Sr2HfZrO6 (Pmm2)

Sr2HfZrO6 was built from Sr2HfTiO6 (Pmm2; itself made from BaTiO3 by substitution) by replacing Ti by Zr.

How was it computed?
Quantum ESPRESSO relaxed the cell in PBEsol, with GBRV 1.5 ultrasoft PBEsol pseudopotentials, cutoffs of 45 Ry for the orbitals and 360 Ry for the density, and Gaussian smearing of 0.02 eV. A copy was also relaxed with the machine-learned potential MACE-MPA-0.

Computing times, on virtual CPUs of a shared server
Method | k-points | One run
PBEsol (Quantum ESPRESSO) | 7×4×7 | 2.6 min on 8 CPUs
MACE-MPA-0 | n/a | under 1 s on 1 CPU
One run is the wall time to compute the 10-atom cell from scratch, at fixed geometry with those k-points, plus any analysis of its bands, orbitals and charges, which differs between methods.

A machine-learned potential finds that this structure, once disturbed, distorts and gains at least 40 meV per atom.

Where are the atoms?
The crystal is orthorhombic (Pmm2). Its primitive cell in extended XYZ format, in Å:
10
Lattice="4.1064 0 0 0 8.2169 0 0 0 4.1556" pbc="T T T"
O 2.053 0 3.957
O 0 2.046 3.98
O 0 0 1.794
O 2.053 4.108 4.009
O 0 6.171 3.98
O 0 4.108 1.806
Zr 0 4.108 3.812
Sr 2.053 2.047 1.552
Sr 2.053 6.17 1.552
Hf 0 0 3.811

Sr has 8 O at 2.67 to 2.92 Å; Hf has 6 O at 2.02 to 2.14 Å; Zr has 6 O at 2.01 to 2.15 Å.

What is known of its stability?
At 0 K, MACE-MPA-0 finds it unstable, with imaginary vibration in a supercell of 40 atoms (down to 153i cm⁻¹).

What does the calculation predict?
Band gap (eV): PBEsol gives 3.54
Formation energy (eV/atom): PBEsol gives −3.399, MACE-MPA-0 gives −3.438
Volume per atom (Å³): PBEsol gives 14.02, MACE-MPA-0 gives 14.57
Bulk modulus (GPa): MACE-MPA-0 gives 142
Harmonic-mean electron mass (m_e): PBEsol gives 0.584

In PBEsol the gap is indirect; the valence edge is mainly O p; the conduction edge is mainly Zr d and Hf d.